Relaxed structures: Co4MgGe

Hydrostatic pressure was applied to Co4MgGe. The atoms and the lattice relaxed at each pressure.

Co4MgGe (P-6m2), at 5 GPa, spin-polarized, relaxed in PBE (VASP):
{"group": "P-6m2", "cell": {"a": 4.093, "c": 4.856}, "sites": [["Co", "1c", "1/3", "2/3", 0], ["Co", "1f", "2/3", "1/3", 0.5], ["Co", "2g", 0, 0, 0.2478], ["Ge", "1e", "2/3", "1/3", 0], ["Mg", "1d", "1/3", "2/3", 0.5]]}

Co4MgGe (P-6m2), at 10 GPa, spin-polarized, relaxed in PBE (VASP):
{"group": "P-6m2", "cell": {"a": 4.055, "c": 4.814}, "sites": [["Co", "1c", "1/3", "2/3", 0], ["Co", "1f", "2/3", "1/3", 0.5], ["Co", "2g", 0, 0, 0.2479], ["Ge", "1e", "2/3", "1/3", 0], ["Mg", "1d", "1/3", "2/3", 0.5]]}

Co4MgGe (P-6m2), at 15 GPa, spin-polarized, relaxed in PBE (VASP):
{"group": "P-6m2", "cell": {"a": 4.022, "c": 4.777}, "sites": [["Co", "1c", "1/3", "2/3", 0], ["Co", "1f", "2/3", "1/3", 0.5], ["Co", "2g", 0, 0, 0.2481], ["Ge", "1e", "2/3", "1/3", 0], ["Mg", "1d", "1/3", "2/3", 0.5]]}
